Relaxed structures: CoNi2Cu2

Hydrostatic pressure was applied to CoNi2Cu2. The atoms and the lattice relaxed at each pressure.

CoNi2Cu2 (R3m), spin-polarized, relaxed in PBEsol:
{"group": "R3m", "cell": {"a": 2.467, "c": 30.49}, "sites": [["Co", "3a", 0, 0, 0.1986], ["Cu", "3a", 0, 0, 0.4002], ["Cu", "3a", 0, 0, 0.6], ["Ni", "3a", 0, 0, 0.0001], ["Ni", "3a", 0, 0, 0.8011]]}

CoNi2Cu2 (R3m), at 5 GPa, spin-polarized, relaxed in PBEsol:
{"group": "R3m", "cell": {"a": 2.448, "c": 30.248}, "sites": [["Co", "3a", 0, 0, 0.1987], ["Cu", "3a", 0, 0, 0.4002], ["Cu", "3a", 0, 0, 0.6], ["Ni", "3a", 0, 0, 0.0001], ["Ni", "3a", 0, 0, 0.8011]]}

CoNi2Cu2 (R3m), at 10 GPa, spin-polarized, relaxed in PBEsol:
{"group": "R3m", "cell": {"a": 2.431, "c": 30.03}, "sites": [["Co", "3a", 0, 0, 0.8013], ["Cu", "3a", 0, 0, 0.4], ["Cu", "3a", 0, 0, 0.5998], ["Ni", "3a", 0, 0, 0.199], ["Ni", "3a", 0, 0, 0.9999]]}

CoNi2Cu2 (R3m), at 15 GPa, spin-polarized, relaxed in PBEsol:
{"group": "R3m", "cell": {"a": 2.416, "c": 29.833}, "sites": [["Co", "3a", 0, 0, 0.1988], ["Cu", "3a", 0, 0, 0.4002], ["Cu", "3a", 0, 0, 0.6], ["Ni", "3a", 0, 0, 0.0001], ["Ni", "3a", 0, 0, 0.8009]]}
